Relaxed structures: Mg2Cd5S7

In Mg2Cd5S7, every Cd atom was replaced by Zn or Hg. Each began in the structure of Mg2Cd5S7, and the atoms and the lattice relaxed within its symmetry.

Mg2Cd5S7 (R3m), relaxed in r2SCAN+rVV10+SOC (our DFT code):
{"group": "R3m", "cell": {"a": 4.096, "c": 70.214}, "sites": [["Cd", "3a", 0, 0, 0.4294], ["Cd", "3a", 0, 0, 0.5718], ["Cd", "3a", 0, 0, 0.7142], ["Cd", "3a", 0, 0, 0.8565], ["Cd", "3a", 0, 0, 0.9989], ["Mg", "3a", 0, 0, 0.1434], ["Mg", "3a", 0, 0, 0.2858], ["S", "3a", 0, 0, 0.1086], ["S", "3a", 0, 0, 0.251], ["S", "3a", 0, 0, 0.3934], ["S", "3a", 0, 0, 0.5358], ["S", "3a", 0, 0, 0.6782], ["S", "3a", 0, 0, 0.8204], ["S", "3a", 0, 0, 0.9628]]}

Mg2Cd5S7 (R3m), relaxed in PBEsol+D3(BJ) (SIESTA):
{"group": "R3m", "cell": {"a": 4.068, "c": 69.448}, "sites": [["Cd", "3a", 0, 0, 0.4293], ["Cd", "3a", 0, 0, 0.5718], ["Cd", "3a", 0, 0, 0.7143], ["Cd", "3a", 0, 0, 0.8566], ["Cd", "3a", 0, 0, 0.9991], ["Mg", "3a", 0, 0, 0.1434], ["Mg", "3a", 0, 0, 0.2859], ["S", "3a", 0, 0, 0.1084], ["S", "3a", 0, 0, 0.2508], ["S", "3a", 0, 0, 0.3932], ["S", "3a", 0, 0, 0.5357], ["S", "3a", 0, 0, 0.6782], ["S", "3a", 0, 0, 0.8204], ["S", "3a", 0, 0, 0.9629]]}

Mg2Zn5S7 (R3m), relaxed in HSE06 (our DFT code):
{"group": "R3m", "cell": {"a": 3.881, "c": 66.711}, "sites": [["Mg", "3a", 0, 0, 0.714], ["Mg", "3a", 0, 0, 0.8574], ["S", "3a", 0, 0, 0.0342], ["S", "3a", 0, 0, 0.1776], ["S", "3a", 0, 0, 0.3209], ["S", "3a", 0, 0, 0.4643], ["S", "3a", 0, 0, 0.6077], ["S", "3a", 0, 0, 0.7509], ["S", "3a", 0, 0, 0.8942], ["Zn", "3a", 0, 0, 0.1424], ["Zn", "3a", 0, 0, 0.2857], ["Zn", "3a", 0, 0, 0.4291], ["Zn", "3a", 0, 0, 0.5725], ["Zn", "3a", 0, 0, 0.999]]}

Mg2Zn5S7 (R3m), relaxed in PBEsol (our DFT code):
{"group": "R3m", "cell": {"a": 3.84, "c": 66.172}, "sites": [["Mg", "3a", 0, 0, 0.7141], ["Mg", "3a", 0, 0, 0.8576], ["S", "3a", 0, 0, 0.0338], ["S", "3a", 0, 0, 0.1773], ["S", "3a", 0, 0, 0.3208], ["S", "3a", 0, 0, 0.4643], ["S", "3a", 0, 0, 0.6078], ["S", "3a", 0, 0, 0.7511], ["S", "3a", 0, 0, 0.8946], ["Zn", "3a", 0, 0, 0.1422], ["Zn", "3a", 0, 0, 0.2857], ["Zn", "3a", 0, 0, 0.4293], ["Zn", "3a", 0, 0, 0.5728], ["Zn", "3a", 0, 0, 0.9987]]}

Mg2Zn5S7 (R3m), relaxed in r2SCAN (our DFT code):
{"group": "R3m", "cell": {"a": 3.861, "c": 66.426}, "sites": [["Mg", "3a", 0, 0, 0.714], ["Mg", "3a", 0, 0, 0.8575], ["S", "3a", 0, 0, 0.034], ["S", "3a", 0, 0, 0.1774], ["S", "3a", 0, 0, 0.3209], ["S", "3a", 0, 0, 0.4643], ["S", "3a", 0, 0, 0.6077], ["S", "3a", 0, 0, 0.751], ["S", "3a", 0, 0, 0.8944], ["Zn", "3a", 0, 0, 0.1423], ["Zn", "3a", 0, 0, 0.2857], ["Zn", "3a", 0, 0, 0.4292], ["Zn", "3a", 0, 0, 0.5726], ["Zn", "3a", 0, 0, 0.9989]]}

Mg2Zn5S7 (R3m), relaxed in PBEsol+D3(BJ) (SIESTA):
{"group": "R3m", "cell": {"a": 3.831, "c": 66.047}, "sites": [["Mg", "3a", 0, 0, 0.1423], ["Mg", "3a", 0, 0, 0.2859], ["S", "3a", 0, 0, 0.1054], ["S", "3a", 0, 0, 0.249], ["S", "3a", 0, 0, 0.3921], ["S", "3a", 0, 0, 0.5357], ["S", "3a", 0, 0, 0.6792], ["S", "3a", 0, 0, 0.8227], ["S", "3a", 0, 0, 0.9662], ["Zn", "3a", 0, 0, 0.0014], ["Zn", "3a", 0, 0, 0.4272], ["Zn", "3a", 0, 0, 0.5707], ["Zn", "3a", 0, 0, 0.7143], ["Zn", "3a", 0, 0, 0.8578]]}

Mg2Hg5S7 (R3m), relaxed in r2SCAN+rVV10+SOC (our DFT code):
{"group": "R3m", "cell": {"a": 4.115, "c": 70.126}, "sites": [["Hg", "3a", 0, 0, 0.4296], ["Hg", "3a", 0, 0, 0.5719], ["Hg", "3a", 0, 0, 0.7143], ["Hg", "3a", 0, 0, 0.8563], ["Hg", "3a", 0, 0, 0.9986], ["Mg", "3a", 0, 0, 0.1437], ["Mg", "3a", 0, 0, 0.286], ["S", "3a", 0, 0, 0.1088], ["S", "3a", 0, 0, 0.2511], ["S", "3a", 0, 0, 0.3935], ["S", "3a", 0, 0, 0.5358], ["S", "3a", 0, 0, 0.6781], ["S", "3a", 0, 0, 0.82], ["S", "3a", 0, 0, 0.9623]]}

Mg2Hg5S7 (R3m), relaxed in PBEsol+D3(BJ) (SIESTA):
{"group": "R3m", "cell": {"a": 4.114, "c": 69.227}, "sites": [["Hg", "3a", 0, 0, 0.0015], ["Hg", "3a", 0, 0, 0.1436], ["Hg", "3a", 0, 0, 0.2855], ["Hg", "3a", 0, 0, 0.4277], ["Hg", "3a", 0, 0, 0.5699], ["Mg", "3a", 0, 0, 0.7139], ["Mg", "3a", 0, 0, 0.8561], ["S", "3a", 0, 0, 0.0381], ["S", "3a", 0, 0, 0.1803], ["S", "3a", 0, 0, 0.3221], ["S", "3a", 0, 0, 0.4643], ["S", "3a", 0, 0, 0.6065], ["S", "3a", 0, 0, 0.7491], ["S", "3a", 0, 0, 0.8913]]}

Mg2Zn5S7 (R3m), held on the lattice of Mg2Cd5S7, relaxed in HSE06 (our DFT code):
{"group": "R3m", "cell": {"a": 4.119, "c": 70.553}, "sites": [["Mg", "3a", 0, 0, 0.143], ["Mg", "3a", 0, 0, 0.2863], ["S", "3a", 0, 0, 0.1057], ["S", "3a", 0, 0, 0.2491], ["S", "3a", 0, 0, 0.3923], ["S", "3a", 0, 0, 0.5357], ["S", "3a", 0, 0, 0.6791], ["S", "3a", 0, 0, 0.8224], ["S", "3a", 0, 0, 0.9658], ["Zn", "3a", 0, 0, 0.0009], ["Zn", "3a", 0, 0, 0.4273], ["Zn", "3a", 0, 0, 0.5707], ["Zn", "3a", 0, 0, 0.7142], ["Zn", "3a", 0, 0, 0.8575]]}

Mg2Zn5S7 (R3m), held on the lattice of Mg2Cd5S7, relaxed in PBEsol (our DFT code):
{"group": "R3m", "cell": {"a": 4.088, "c": 69.888}, "sites": [["Mg", "3a", 0, 0, 0.7136], ["Mg", "3a", 0, 0, 0.8571], ["S", "3a", 0, 0, 0.0337], ["S", "3a", 0, 0, 0.1772], ["S", "3a", 0, 0, 0.3208], ["S", "3a", 0, 0, 0.4643], ["S", "3a", 0, 0, 0.6079], ["S", "3a", 0, 0, 0.7512], ["S", "3a", 0, 0, 0.8947], ["Zn", "3a", 0, 0, 0.1423], ["Zn", "3a", 0, 0, 0.2858], ["Zn", "3a", 0, 0, 0.4295], ["Zn", "3a", 0, 0, 0.573], ["Zn", "3a", 0, 0, 0.9988]]}

Mg2Zn5S7 (R3m), held on the lattice of Mg2Cd5S7, relaxed in r2SCAN (our DFT code):
{"group": "R3m", "cell": {"a": 4.114, "c": 70.512}, "sites": [["Mg", "3a", 0, 0, 0.143], ["Mg", "3a", 0, 0, 0.2864], ["S", "3a", 0, 0, 0.1055], ["S", "3a", 0, 0, 0.249], ["S", "3a", 0, 0, 0.3922], ["S", "3a", 0, 0, 0.5357], ["S", "3a", 0, 0, 0.6792], ["S", "3a", 0, 0, 0.8226], ["S", "3a", 0, 0, 0.9661], ["Zn", "3a", 0, 0, 0.001], ["Zn", "3a", 0, 0, 0.4271], ["Zn", "3a", 0, 0, 0.5706], ["Zn", "3a", 0, 0, 0.7141], ["Zn", "3a", 0, 0, 0.8576]]}

Mg2Zn5S7 (R3m), held on the lattice of Mg2Cd5S7, relaxed in PBEsol+D3(BJ) (SIESTA):
{"group": "R3m", "cell": {"a": 4.068, "c": 69.451}, "sites": [["Mg", "3a", 0, 0, 0.1427], ["Mg", "3a", 0, 0, 0.2863], ["S", "3a", 0, 0, 0.1052], ["S", "3a", 0, 0, 0.2488], ["S", "3a", 0, 0, 0.3921], ["S", "3a", 0, 0, 0.5356], ["S", "3a", 0, 0, 0.6792], ["S", "3a", 0, 0, 0.8227], ["S", "3a", 0, 0, 0.9663], ["Zn", "3a", 0, 0, 0.0014], ["Zn", "3a", 0, 0, 0.427], ["Zn", "3a", 0, 0, 0.5706], ["Zn", "3a", 0, 0, 0.7143], ["Zn", "3a", 0, 0, 0.8578]]}
